Computed properties of PdPtBiSn (P3m1)

This crystal was modelled from Pd2BiSb (P-6m2; itself made from BiPd by substitution) by replacing Sb by Sn, then making a 1 + 1 superlattice of Pd and Pt (0001) planes.

VASP relaxed the cell in PBE, with PBE PAW potentials (Pd, Sn_d, Pt, Bi_d), a 450 eV cutoff, Gaussian smearing of 0.1 eV. A copy was also relaxed with the machine-learned potential PET-OMAD-S, r2SCAN (our DFT code) and PBEsol (our DFT code).

Computing times, on virtual CPUs of a shared Intel Xeon (Granite Rapids) server
Method | k-points | One run
PBE (VASP) | 10×10×6 | not given
PBEsol (our DFT code) | 10×10×6 | 25 s on 1 CPU
r2SCAN (our DFT code) | 10×10×6 | 65 s on 1 CPU
PET-OMAD-S | n/a | under 1 s on 1 CPU
One run is the wall time to compute the 4-atom cell from scratch, at fixed geometry with those k-points, plus any analysis of its bands, orbitals and charges, which differs between methods.

The density of states is a broadened average over interpolated bands, and can be 20% or more from the value at the Fermi level itself.

The crystal is trigonal (P3m1). Its primitive cell in extended XYZ format, in Å:
4
Lattice="4.2581 0 0 -2.1291 3.6877 0 0 0 5.6401" pbc="T T T"
Pt 2.129 1.229 1.363
Pd 2.129 1.229 4.249
Sn 0 0 0.035
Bi 0 2.458 2.813

Property | Method and value
Formation energy (eV/atom) | PBE gives −0.396, PET-OMAD-S gives −0.420, r2SCAN gives −0.408, PBEsol gives −0.420
Volume per atom (Å³) | PBE gives 22.14, PET-OMAD-S gives 21.11, r2SCAN gives 21.49, PBEsol gives 21.10
Bulk modulus (GPa) | PET-OMAD-S gives 113
Density of states within 0.4 eV of E_F (states/eV per atom) | PBE gives 0.46, r2SCAN gives 0.42, PBEsol gives 0.43

It has no band gap in PBE.

At 0 K, PET-OMAD-S finds no imaginary vibration in a supercell of 32 atoms.